Relaxed structures: AgSO3

In AgSO3, every Ag atom was replaced by Cu or Au. Each began in the structure of AgSO3, and the atoms and the lattice relaxed within its symmetry.

CuSO3 (P21/m), held on the lattice of AgSO3, relaxed in PBE+D3(BJ) (Quantum ESPRESSO):
{"group": "P2_1/m", "cell": {"a": 5.151, "b": 6.632, "c": 7.553, "beta": 96.71}, "sites": [["Cu", "2c", 0, 0, 0.5], ["Cu", "2e", 0.315, 0.75, 0.7277], ["O", "2e", 0.1318, 0.25, 0.0093], ["O", "2e", 0.4937, 0.75, 0.5196], ["O", "4f", 0.1864, 0.5633, 0.3066], ["O", "4f", 0.2455, 0.5554, 0.9189], ["S", "2a", 0, 0, 0], ["S", "2e", 0.3765, 0.75, 0.3233]]}
